C6H4F4Br2Bi2 (P-1)

C6H4F4Br2Bi2 was built from C6H4F4I2N2 (P-1) by replacing I by Br, then replacing N by Bi.

How was it computed?
HSE06+D3: hybrid DFT (VASP), gave the structure
r2SCAN+D3(BJ): meta-GGA DFT (our DFT code), relaxed for itself

Computing times, on virtual CPUs of a shared AMD EPYC server
Method | k-points | One run
HSE06+D3 (VASP) | 3×3×2 | not given
r2SCAN+D3(BJ) (our DFT code) | 4×4×3 | 90 s on 1 CPU
r2SCAN+D3(BJ)-ATM (our DFT code) | 4×4×3 | 36 s on 1 CPU
TASK (VASP) | 4×4×3 | not given
RS-DDH (VASP) | 2×2×2 | not given
One run is the wall time to compute the 18-atom cell from scratch, at fixed geometry with those k-points, plus any analysis of its bands, orbitals and charges, which differs between methods. One run of RS-DDH (VASP) leaves out the run for its permittivity. Semilocal runs correct the energies, forces and stresses of HSE06+D3 (VASP) for a coarse k-mesh, and a single run's time leaves them out.

An atom moved by 1.2 Å as the cell relaxed, so its bonds may not be those that it was built with. The cell's proportions changed by 26% as it relaxed. A machine-learned potential finds that this structure, once disturbed, distorts and gains at least 61 meV per atom. Spin-orbit coupling is left out of the properties listed below, though the crystal holds Bi. The formation energy's elemental references include the Br2 molecule and diamond-cubic C. HSE06+D3 (VASP): In tests on layered crystals, this functional mostly had a layer's own lattice within 1%, but put the layers 2 to 3% too far apart. The HSE06+D3 k-mesh is coarse, which can put its gap about 0.05 eV off.

Where are the atoms?
data_C6H4F4Br2Bi2
_symmetry_space_group_name_H-M 'P-1'
_symmetry_Int_Tables_number 2
_cell_length_a 6.26
_cell_length_b 7.009
_cell_length_c 8.961
_cell_angle_alpha 112.21
_cell_angle_beta 109.4
_cell_angle_gamma 91.48
loop_
_atom_site_label
_atom_site_fract_x
_atom_site_fract_y
_atom_site_fract_z
H1 0.3315 0.6073 0.4823
H2 0.7935 0.1042 0.3478
C1 0.0324 0.1071 0.9995
C2 0.6077 0.2385 0.5062
C3 0.6811 0.0728 0.4092
Bi1 0.3883 0.2551 0.6501
F1 0.2612 0.1665 0.0716
F2 0.0373 0.9117 0.1647
Br1 0.8902 0.3177 0.126

What does the calculation predict?
Property | HSE06+D3 | r2SCAN+D3(BJ)
Band gap (eV) | 1.39 | 0.91
Formation energy (eV/atom) | n/a | −0.262
Volume per atom (Å³) | 18.79 | 17.52
Harmonic-mean electron mass (m_e) | n/a | 1.512

In HSE06+D3 the gap is indirect; the conduction edge is mainly Bi p. The hybrid RS-DDH in the program VASP disagrees on the band gap, giving 2.27 eV. Local-orbital LDA in the program CP2K disagrees on the volume per atom, giving 15.82 Å³. The machine-learned potential PET-MAD-S 1.6+D3(BJ) has no result, as it relaxes the crystal to another structure.

What is known of its stability?
At 0 K, rVV10 in our DFT code finds no imaginary vibration at the zone centre.